Relaxed structures: VPt3SSe7

One point defect at a time was put into VPt3SSe7: Se vacancy (site 6 of 7); S-on-Pt antisite (site 2 of 3); Se-on-Pt antisite (site 3 of 3). The perfect cell has 24 atoms. Its lattice was held, and the atoms relaxed.

VPt3SSe7 (Pm), spin-polarized, relaxed in r2SCAN+D3(BJ):
{"group": "Pm", "cell": {"a": 6.402, "b": 3.657, "c": 10.453, "beta": 90.83}, "sites": [["Pt", "1a", 0.9987, 0, 0.4986], ["Pt", "1b", 0.4955, 0.5, 0.0039], ["Pt", "1b", 0.4985, 0.5, 0.4985], ["S", "1a", 0.3397, 0, 0.12], ["Se", "1a", 0.3343, 0, 0.6245], ["Se", "1a", 0.6627, 0, 0.8788], ["Se", "1a", 0.6629, 0, 0.3723], ["Se", "1b", 0.1634, 0.5, 0.3717], ["Se", "1b", 0.1641, 0.5, 0.8681], ["Se", "1b", 0.8335, 0.5, 0.6251], ["Se", "1b", 0.8353, 0.5, 0.1333], ["V", "1a", 0.0115, 0, 0.0051]]}

VPt3SSe7 (Pm), spin-polarized, relaxed in rVV10:
{"group": "Pm", "cell": {"a": 6.514, "b": 3.728, "c": 10.61, "beta": 90.53}, "sites": [["Pt", "1a", 0.9987, 0, 0.4992], ["Pt", "1b", 0.4928, 0.5, 0.004], ["Pt", "1b", 0.4986, 0.5, 0.4983], ["S", "1a", 0.3339, 0, 0.122], ["Se", "1a", 0.3345, 0, 0.6259], ["Se", "1a", 0.6645, 0, 0.3708], ["Se", "1a", 0.6666, 0, 0.8797], ["Se", "1b", 0.16, 0.5, 0.865], ["Se", "1b", 0.1636, 0.5, 0.3708], ["Se", "1b", 0.8318, 0.5, 0.627], ["Se", "1b", 0.8364, 0.5, 0.1316], ["V", "1a", 0.0188, 0, 0.0057]]}

A neutral Se vacancy (site 6 of 7) in VPt3SSe7 (Pm), 24-atom cell, spin-polarized, relaxed in r2SCAN+D3(BJ):
23
Lattice="0 -7.3136 0 6.4021 -3.6568 0.0451 0.0786 3.6568 10.4523" pbc="T T T"
Pt 3.487 -5.485 0.122
Pt 3.234 -1.828 0.251
S 4.332 -7.302 1.4
S 4.332 -3.668 1.4
Se 0.969 -1.828 1.43
Se 2.147 -3.678 3.839
Se 2.147 0.021 3.839
Se 5.402 -5.485 3.889
Se 5.401 -1.828 3.875
Pt 3.24 -5.485 5.142
Pt 3.23 -1.828 5.144
Pt 0.038 -3.657 5.177
Pt 0.038 0 5.177
Se 4.269 -7.303 6.483
Se 1.136 -5.485 6.488
Se 4.269 -3.667 6.483
Se 1.122 -1.828 6.503
Se 5.556 -1.828 8.772
Se 5.476 -5.485 9.36
Se 2.207 -3.584 9.489
Se 2.207 -0.073 9.489
V 6.235 -3.367 10.417
V 6.235 -0.289 10.417

A neutral Se vacancy (site 6 of 7) in VPt3SSe7 (Pm), 24-atom cell, spin-polarized, relaxed in rVV10:
23
Lattice="0 -7.4559 0 6.5142 -3.728 0.0285 0.0518 3.728 10.6103" pbc="T T T"
Pt 3.525 -5.592 0.135
Pt 3.293 -1.864 0.227
S 4.431 -7.446 1.407
S 4.431 -3.737 1.407
Se 0.966 -1.864 1.424
Se 5.488 -5.592 3.929
Se 2.175 -3.747 3.879
Se 5.49 -1.864 3.912
Se 2.175 0.019 3.879
Pt 3.288 -5.592 5.212
Pt 3.28 -1.864 5.221
Pt 0.033 -3.728 5.264
Pt 0.033 0 5.264
Se 4.335 -7.443 6.59
Se 1.16 -5.592 6.601
Se 4.335 -3.741 6.59
Se 1.138 -1.864 6.622
Se 5.625 -1.864 8.875
Se 5.591 -5.592 9.47
Se 2.181 -3.644 9.629
Se 2.181 -0.084 9.629
V 6.281 -3.416 10.552
V 6.281 -0.312 10.552

A neutral S-on-Pt antisite (site 2 of 3) in VPt3SSe7 (Pm), 24-atom cell, spin-polarized, relaxed in r2SCAN+D3(BJ):
24
Lattice="0 -7.3136 0 6.4021 -3.6568 0.0451 0.0786 3.6568 10.4523" pbc="T T T"
S 3.167 -5.485 0.044
V 6.32 -7.322 0.112
V 6.32 -3.648 0.112
Pt 3.222 -1.828 0.061
S 4.277 -7.379 1.302
S 4.277 -3.592 1.302
Se 1.021 -5.485 1.425
Se 1.066 -1.828 1.411
Se 5.398 -5.485 3.914
Se 2.198 -3.655 3.905
Se 5.396 -1.828 3.916
Se 2.198 -0.002 3.905
Pt 3.266 -5.485 5.224
Pt 0.059 -3.654 5.201
Pt 3.257 -1.828 5.229
Pt 0.059 -0.003 5.201
Se 4.328 -7.315 6.545
Se 1.128 -5.485 6.536
Se 4.328 -3.655 6.545
Se 1.119 -1.828 6.533
Se 5.407 -5.485 9.105
Se 2.195 -3.652 9.186
Se 5.41 -1.828 9.161
Se 2.195 -0.005 9.186

A neutral S-on-Pt antisite (site 2 of 3) in VPt3SSe7 (Pm), 24-atom cell, spin-polarized, relaxed in rVV10:
24
Lattice="0 -7.4559 0 6.5142 -3.728 0.0285 0.0518 3.728 10.6103" pbc="T T T"
Pt 3.309 -9.32 0.041
V 6.35 -7.303 0.103
V 6.35 -3.881 0.103
S 4.411 -7.544 1.323
S 4.411 -3.64 1.323
Se 0.951 -5.592 1.373
Se 1.092 -1.864 1.452
Se 2.245 -3.731 3.949
Se 2.245 0.003 3.949
Se 5.503 -5.592 3.961
Se 5.508 -1.864 3.965
Pt 3.338 -5.592 5.3
Pt 0.073 -3.724 5.3
Pt 3.327 -1.864 5.311
Pt 0.073 -0.004 5.3
Se 4.414 -7.449 6.661
Se 1.178 -5.592 6.661
Se 4.414 -3.735 6.661
Se 1.155 -1.864 6.662
Se 5.481 -1.864 9.177
Se 5.543 -5.592 9.26
Se 2.145 -3.759 9.302
Se 2.145 0.031 9.302
S 3.077 -1.864 10.614

A neutral Se-on-Pt antisite (site 3 of 3) in VPt3SSe7 (Pm), 24-atom cell, spin-polarized, relaxed in r2SCAN+D3(BJ):
24
Lattice="0 -7.3136 0 6.4021 -3.6568 0.0451 0.0786 3.6568 10.4523" pbc="T T T"
V 6.3 -10.797 0.092
Pt 3.251 -9.142 0.062
V 6.3 -7.487 0.092
Pt 3.24 -5.485 0.104
S 4.261 -7.321 1.301
S 4.261 -3.649 1.301
Se 1.035 -1.828 1.299
Se 1.068 -5.485 1.47
Se 5.482 -5.485 3.83
Se 2.134 -3.567 3.819
Se 2.134 -0.09 3.819
Se 5.384 -1.828 3.918
Se 3.246 -5.485 5.219
Pt 0.045 -3.656 5.207
Pt 3.247 -1.828 5.224
Pt 0.045 0 5.207
Se 1.12 -1.828 6.539
Se 4.35 -7.403 6.63
Se 1.022 -5.485 6.623
Se 4.35 -3.568 6.63
Se 5.432 -5.485 8.997
Se 2.223 -3.642 9.235
Se 5.459 -1.828 9.209
Se 2.223 -0.015 9.235

A neutral Se-on-Pt antisite (site 3 of 3) in VPt3SSe7 (Pm), 24-atom cell, spin-polarized, relaxed in rVV10:
24
Lattice="0 -7.4559 0 6.5142 -3.728 0.0285 0.0518 3.728 10.6103" pbc="T T T"
Pt 3.355 -9.32 0.048
V 6.353 -10.994 0.074
V 6.353 -7.645 0.074
Pt 3.272 -5.592 0.107
S 4.366 -7.439 1.333
S 4.366 -3.745 1.333
Se 1.066 -1.864 1.293
Se 1.034 -5.592 1.489
Se 5.578 -5.592 3.859
Se 2.155 -3.633 3.852
Se 2.155 -0.095 3.852
Se 5.47 -1.864 3.956
Se 3.293 -5.592 5.289
Pt 0.038 -3.728 5.291
Pt 3.296 -1.864 5.289
Pt 0.038 0 5.291
Se 1.145 -1.864 6.648
Se 4.416 -7.551 6.734
Se 1.032 -5.592 6.745
Se 4.416 -3.633 6.734
Se 5.567 -5.592 9.065
Se 5.513 -1.864 9.331
Se 2.207 -3.728 9.379
Se 2.207 0 9.379
